Relaxed structures from a DFT study of 2H-WS2 (P63/mmc) with Nb on 3.12% of the W sites (5.7×10²⁰ cm⁻³); bulk layered crystal, periodic array of neutral dopants, at the undoped r2SCAN+rVV10 lattice

They can include metastable forms, forms that only their symmetry keeps from distorting, and reference structures, such as a clean host or a free molecule. Many lattices were held, and may come from another functional.

A doped cell (1 Nb, 64 S and 31 W atoms), relaxed in r2SCAN+rVV10 on the undoped crystal's lattice:
96
Lattice="0 0 12.4942 6.341 10.9829 0 -6.341 10.9829 0" pbc="T T T"
S -1.619 17.37 1.545
S 1.619 17.37 1.545
S 0 20.175 1.545
S 0 3.661 1.557
S -1.577 6.403 1.559
S 1.577 6.403 1.559
S -3.172 9.151 1.564
S 0 9.152 1.561
S 3.172 9.151 1.564
S -4.755 11.906 1.559
S -1.585 11.898 1.561
S 1.585 11.898 1.561
S 4.755 11.906 1.559
S -3.177 14.639 1.559
S 0 14.646 1.564
S 3.177 14.639 1.559
W 0 1.836 3.124
W -1.581 4.574 3.124
W 1.581 4.574 3.124
W -3.158 7.316 3.124
W 0 7.319 3.124
W 3.158 7.316 3.124
W -4.755 10.082 3.124
W -1.587 10.067 3.124
W 1.587 10.067 3.124
W 4.755 10.082 3.124
W -3.173 12.815 3.124
W 0 12.815 3.124
W 3.173 12.815 3.124
W -1.597 15.551 3.124
W 1.597 15.551 3.124
Nb 0 18.305 3.124
S 0 3.661 4.691
S -1.577 6.403 4.688
S 1.577 6.403 4.688
S -3.172 9.151 4.683
S 0 9.152 4.686
S 3.172 9.151 4.683
S -4.755 11.906 4.688
S -1.585 11.898 4.686
S 1.585 11.898 4.686
S 4.755 11.906 4.688
S -3.177 14.639 4.688
S 0 14.646 4.683
S 3.177 14.639 4.688
S -1.619 17.37 4.702
S 1.619 17.37 4.702
S 0 20.175 4.702
S 0 1.83 7.805
S -1.586 4.576 7.805
S 1.586 4.576 7.805
S -3.171 7.322 7.805
S 0 7.322 7.805
S 3.171 7.322 7.805
S -4.756 10.067 7.805
S -1.585 10.068 7.805
S 1.585 10.068 7.805
S 4.756 10.067 7.805
S -3.17 12.813 7.805
S 0 12.814 7.805
S 3.17 12.813 7.805
S -1.585 15.559 7.805
S 1.585 15.559 7.805
S 0 18.305 7.805
W 0 3.661 9.371
W -1.586 6.407 9.371
W 1.586 6.407 9.371
W -3.171 9.152 9.371
W 0 9.153 9.371
W 3.171 9.152 9.371
W -4.756 11.898 9.371
W -1.585 11.898 9.371
W 1.585 11.898 9.371
W 4.756 11.898 9.371
W -3.17 14.644 9.371
W 0 14.644 9.371
W 3.17 14.644 9.371
W -1.585 17.39 9.371
W 1.585 17.39 9.371
W 0 20.135 9.371
S 0 1.83 10.936
S -1.586 4.576 10.936
S 1.586 4.576 10.936
S -3.171 7.322 10.936
S 0 7.322 10.936
S 3.171 7.322 10.936
S -4.756 10.067 10.936
S -1.585 10.068 10.936
S 1.585 10.068 10.936
S 4.756 10.067 10.936
S -3.17 12.813 10.936
S 0 12.814 10.936
S 3.17 12.813 10.936
S -1.585 15.559 10.936
S 1.585 15.559 10.936
S 0 18.305 10.937
